Tetragonal CdCrO4 from first principles

This crystal was built from CaCrO4 (I41/amd) by replacing Ca by Cd.

VASP relaxed the cell in PBEsol, with PBE PAW potentials (O, Cr_pv, Cd), a 520 eV cutoff, Gaussian smearing of 0.02 eV. That geometry also served for the hybrid HSE06 (VASP). A copy was also relaxed with the machine-learned potential MACE-MPA-0.

Computing times, on virtual CPUs of a shared server
Method | k-points | One run
PBEsol (VASP) | 5×5×5 | 2.2 min on 1 CPU
LAK (VASP) | 5×5×5 | 6.7 min on 1 CPU
HSE06 (VASP) | 3×3×3 | 21 min on 6 CPUs
MACE-MPA-0 | n/a | under 1 s on 1 CPU
One run is the wall time to compute the 12-atom cell from scratch, at fixed geometry with those k-points, plus any analysis of its bands, orbitals and charges, which differs between methods.

The properties listed below are for a state with no moment on Cr.

The crystal is tetragonal (I41/amd). Its primitive cell in extended XYZ format, in Å:
12
Lattice="-3.4889 3.4889 3.1891 3.4889 -3.4889 3.1891 3.4889 3.4889 -3.1891" pbc="T T T"
O 3.489 -1.32 2.583
O 1.32 0 4.177
O 2.169 3.489 0.988
O 3.489 1.32 2.583
O 2.169 0 0.606
O 0 1.32 2.201
O 3.489 2.169 -0.988
O 4.809 0 0.606
Cd 0 3.489 1.595
Cd 0 0 0
Cr 0 0 3.189
Cr 3.489 0 1.595

At 0 K, PBEsol finds it unstable against strain, though PBEsol in the program Quantum ESPRESSO finds no imaginary vibration at the zone centre.

Property | Method and value
Band gap (eV) | PBEsol gives 2.07, HSE06 gives 3.50
Formation energy (eV/atom) | PBEsol gives −1.578
Volume per atom (Å³) | PBEsol gives 12.94, MACE-MPA-0 gives 13.87
Mean static permittivity | PBEsol gives 11.9

In PBEsol the gap is nearly direct; the valence edge is mainly O p; the conduction edge is mainly Cr d.